Relaxed structures: VWGe2Si2

Films of VWGe2Si2 with (110) faces were cut to different thicknesses. Each has the bulk's composition, and bare surfaces. Indices refer to the conventional cell of the ordered crystal (P4/mmm). The in-plane lattice was held at the bulk's, and all atoms relaxed.

VWGe2Si2 (P4/mmm), relaxed in r2SCAN (VASP):
{"group": "P4/mmm", "cell": {"a": 3.233, "c": 7.959}, "sites": [["Ge", "2g", 0, 0, 0.3263], ["Si", "2h", 0.5, 0.5, 0.154], ["V", "1a", 0, 0, 0], ["W", "1d", 0.5, 0.5, 0.5]]}

VWGe2Si2 (P4/mmm), relaxed in PBEsol (GPAW):
{"group": "P4/mmm", "cell": {"a": 3.224, "c": 7.972}, "sites": [["Ge", "2g", 0, 0, 0.3266], ["Si", "2h", 0.5, 0.5, 0.1544], ["V", "1a", 0, 0, 0], ["W", "1d", 0.5, 0.5, 0.5]]}

The (110) surface of VWGe2Si2 (P4/mmm), 4.6 Å film, relaxed in r2SCAN (VASP):
12
Lattice="7.9596 0 0 0 4.5718 0 0 0 15.2799" pbc="T T F"
Ge 2.504 2.286 6.176
Ge 5.455 2.286 6.176
V 0 2.286 6.484
Si 1.248 0 6.648
Si 6.711 0 6.648
W 3.98 0 6.937
W 3.98 2.286 8.343
Si 1.248 2.286 8.632
Si 6.711 2.286 8.632
V 0 0 8.796
Ge 2.504 0 9.104
Ge 5.455 0 9.104

The (110) surface of VWGe2Si2 (P4/mmm), 4.6 Å film, relaxed in PBEsol (GPAW):
12
Lattice="7.972 0 0 0 4.5599 0 0 0 15.2799" pbc="T T F"
Ge 2.514 2.28 6.168
Ge 5.458 2.28 6.168
V 0 2.28 6.478
Si 1.259 0 6.664
Si 6.713 0 6.664
W 3.986 0 6.941
W 3.986 2.28 8.339
Si 1.259 2.28 8.616
Si 6.713 2.28 8.616
V 0 0 8.802
Ge 2.514 0 9.112
Ge 5.458 0 9.112

The (110) surface of VWGe2Si2 (P4/mmm), 6.8 Å film, relaxed in r2SCAN (VASP):
18
Lattice="7.9596 0 0 0 4.5718 0 0 0 17.5599" pbc="T T F"
Ge 2.64 2.286 6.353
Ge 5.32 2.286 6.353
Si 1.201 0 6.514
Si 6.758 0 6.514
W 3.98 0 6.639
V 0 2.286 6.658
V 0 0 8.78
Ge 2.597 0 8.78
Ge 5.363 0 8.78
Si 1.243 2.286 8.78
W 3.98 2.286 8.78
Si 6.717 2.286 8.78
W 3.98 0 10.921
V 0 2.286 10.902
Si 1.201 0 11.046
Si 6.758 0 11.046
Ge 2.64 2.286 11.207
Ge 5.32 2.286 11.207

The (110) surface of VWGe2Si2 (P4/mmm), 6.8 Å film, relaxed in PBEsol (GPAW):
18
Lattice="7.972 0 0 0 4.5599 0 0 0 17.5599" pbc="T T F"
Ge 2.637 2.28 6.374
Ge 5.335 2.28 6.374
Si 1.211 0 6.511
Si 6.761 0 6.511
W 3.986 0 6.646
V 0 2.28 6.658
V 0 0 8.78
Ge 2.598 0 8.78
Ge 5.374 0 8.78
Si 1.244 2.28 8.78
W 3.986 2.28 8.78
Si 6.728 2.28 8.78
W 3.986 0 10.914
V 0 2.28 10.902
Si 1.211 0 11.049
Si 6.761 0 11.049
Ge 2.637 2.28 11.185
Ge 5.335 2.28 11.185

The (110) surface of VWGe2Si2 (P4/mmm), 9.1 Å film, relaxed in r2SCAN (VASP):
24
Lattice="7.9596 0 0 0 4.5718 0 0 0 19.8398" pbc="T T F"
Ge 2.623 2.286 6.342
Ge 5.337 2.286 6.342
Si 1.192 0 6.544
Si 6.768 0 6.544
W 3.98 0 6.561
V 0 2.286 6.646
W 3.98 2.286 8.724
V 0 0 8.828
Ge 2.613 0 8.759
Ge 5.346 0 8.759
Si 1.244 2.286 8.775
Si 6.715 2.286 8.775
V 0 2.286 11.012
Si 1.244 0 11.065
W 3.98 0 11.116
Si 6.715 0 11.065
Ge 2.613 2.286 11.081
Ge 5.346 2.286 11.081
V 0 0 13.194
Si 1.192 2.286 13.296
W 3.98 2.286 13.279
Si 6.768 2.286 13.296
Ge 2.623 0 13.498
Ge 5.337 0 13.498

The (110) surface of VWGe2Si2 (P4/mmm), 9.1 Å film, relaxed in PBEsol (GPAW):
24
Lattice="7.972 0 0 0 4.5599 0 0 0 19.8398" pbc="T T F"
Ge 2.623 2.28 6.362
Ge 5.349 2.28 6.362
Si 1.201 0 6.539
Si 6.771 0 6.539
W 3.986 0 6.575
V 0 2.28 6.654
W 3.986 2.28 8.734
V 0 0 8.826
Ge 2.617 0 8.767
Ge 5.355 0 8.767
Si 1.248 2.28 8.777
Si 6.724 2.28 8.777
V 0 2.28 11.014
Si 1.248 0 11.063
W 3.986 0 11.106
Si 6.724 0 11.063
Ge 2.617 2.28 11.073
Ge 5.355 2.28 11.073
V 0 0 13.186
Si 1.201 2.28 13.301
W 3.986 2.28 13.265
Si 6.771 2.28 13.301
Ge 2.623 0 13.478
Ge 5.349 0 13.478
